Computed properties of CrNiAl2 (P4/mmm)

CrNiAl2 was modelled from FeNiAl2 (P4/mmm) by replacing Fe by Cr.

How was it computed?
Our DFT code relaxed the cell in r2SCAN, with our DFT code's soft PAW datasets, plane waves to 500 eV, Gaussian smearing of 0.1 eV. That geometry also served for PBEsol+SOC (VASP). A copy was also relaxed with PBEsol (our DFT code).

Computing times, on virtual CPUs of a shared AMD EPYC server
Method | k-points | One run
r2SCAN (our DFT code) | 12×12×6 | 44 s on 1 CPU
PBEsol (our DFT code) | 12×12×6 | 36 s on 1 CPU
PBEsol+SOC (VASP) | 12×12×6 | not given
SCAN (VASP) | 12×12×6 | not given
MS0 (VASP) | 12×12×6 | not given
RPA@PBEsol (VASP) | n/a | not given
PBEsol+DMFT (w2dynamics) | 22×22×12 | not given
One run is the wall time to compute the 4-atom cell from scratch, at fixed geometry with those k-points, plus any analysis of its bands, orbitals and charges, which differs between methods. The RPA's time for a cell covers about twenty starts of its program, on the primitive cell and several k-meshes, which count as one run. DMFT's k-points and times are for primitive cells, which can have fewer atoms, and one run covers its bands and all the iterations of its loop.

r2SCAN tends to overstate a metal's moments. Bulk CrNiAl2 was computed with parallel spins. At its relaxed geometry under PBEsol, the lower of two antiparallel starts ends within 15 meV per magnetic atom, so the true order is left open. That test may not hold for r2SCAN, which finds much larger moments. A review of the runs doubts the formation energy from HSE06 (our DFT code), as the reference from which the result counts may be unsound.

Where are the atoms?
The crystal is tetragonal (P4/mmm). Its primitive cell in JSON:
{"lattice_angstrom": [[2.9336, 0.0, 0.0], [0.0, 2.9336, 0.0], [0.0, 0.0, 5.9269]], "species": ["Al", "Al", "Cr", "Ni"], "fractional": [[0.0, 0.0, 0.764], [0.0, 0.0, 0.236], [0.5, 0.5, 0.5], [0.5, 0.5, 0.0]]}

What does the calculation predict?
Method | Formation energy (eV/atom) | Spin moment per atom (μB) | Volume per atom (Å³) | Bulk modulus (GPa)
r2SCAN | −0.361 | 0.62 | 12.75 | n/a
PBEsol | −0.303 | 0.51 | 12.48 | 150
PBEsol+SOC | n/a | 0.55 | n/a | n/a

It has no band gap in r2SCAN, and the states at the Fermi level are mainly Cr d, Ni d and Al p. Local-orbital PBEsol in the program CP2K has no result, as it failed a test of convergence. The hybrid HSE06 in our DFT code has no result, as it relaxes the crystal to another structure. Dynamical mean-field theory (PBEsol+DMFT in w2dynamics; U = 4.5 eV and J = 0.7 eV on Cr d; U = 8.5 eV and J = 0.93 eV on Ni d) describes the paramagnet at 600 K. Such results depend on U and J. The paramagnet is a bad metal, in which d electrons of Cr scatter too strongly to form quasiparticles, so it has no mass enhancement. It has unscreened d moments of up to 2.4 μB.

What is known of its stability?
At 0 K, r2SCAN finds no imaginary vibration at the zone centre. The RPA's numerical error is about 5 meV per atom in a crystal with a clear gap and 15 in one without (40 in a magnetic metal), or at times three times that, so it doesn't resolve smaller differences. Its formation energies count from magnetic elements whose own energies can be 0.1 to 0.2 eV per atom off. In RPA@PBEsol (VASP), at the r2SCAN geometry and so with some strain energy, this crystal's formation energy from the elements is −0.304 eV/atom.